Relaxed structures: Co4GeSi3

A uniaxial stress strained Co4GeSi3 along [0001]. Positive strain is tensile. Indices refer to the conventional cell of the ordered crystal (R3). On the cubic axes of the simpler crystal in which Si and Ge aren't told apart, [0001] is of the type <111>. The atoms and the rest of the lattice relaxed, so that the only stress is the imposed one.

Co4GeSi3 (R3), +0.5% uniaxial strain along [0001], relaxed in PBEsol (GPAW):
{"group": "R3", "cell": {"a": 6.262, "c": 7.771}, "sites": [["Co", "3a", 0, 0, 0.3522], ["Co", "9b", 0.0945, 0.6887, 0.55], ["Ge", "3a", 0, 0, 0.6562], ["Si", "9b", 0.0438, 0.2688, 0.1138]]}

Co4GeSi3 (R3), +1% uniaxial strain along [0001], relaxed in PBEsol (GPAW):
{"group": "R3", "cell": {"a": 6.253, "c": 7.809}, "sites": [["Co", "3a", 0, 0, 0.3523], ["Co", "9b", 0.0948, 0.6885, 0.5501], ["Ge", "3a", 0, 0, 0.6561], ["Si", "9b", 0.044, 0.2688, 0.1138]]}

Co4GeSi3 (R3), +1.5% uniaxial strain along [0001], relaxed in PBEsol (GPAW):
{"group": "R3", "cell": {"a": 6.245, "c": 7.848}, "sites": [["Co", "3a", 0, 0, 0.3525], ["Co", "9b", 0.0951, 0.6884, 0.5502], ["Ge", "3a", 0, 0, 0.6559], ["Si", "9b", 0.0442, 0.2688, 0.1137]]}

Co4GeSi3 (R3), +1.5% uniaxial strain along [0001], other dimensions held, relaxed in PBEsol (GPAW):
{"group": "R3", "cell": {"a": 6.271, "c": 7.848}, "sites": [["Co", "3a", 0, 0, 0.3528], ["Co", "9b", 0.0945, 0.6878, 0.55], ["Ge", "3a", 0, 0, 0.6561], ["Si", "9b", 0.0443, 0.2688, 0.1137]]}
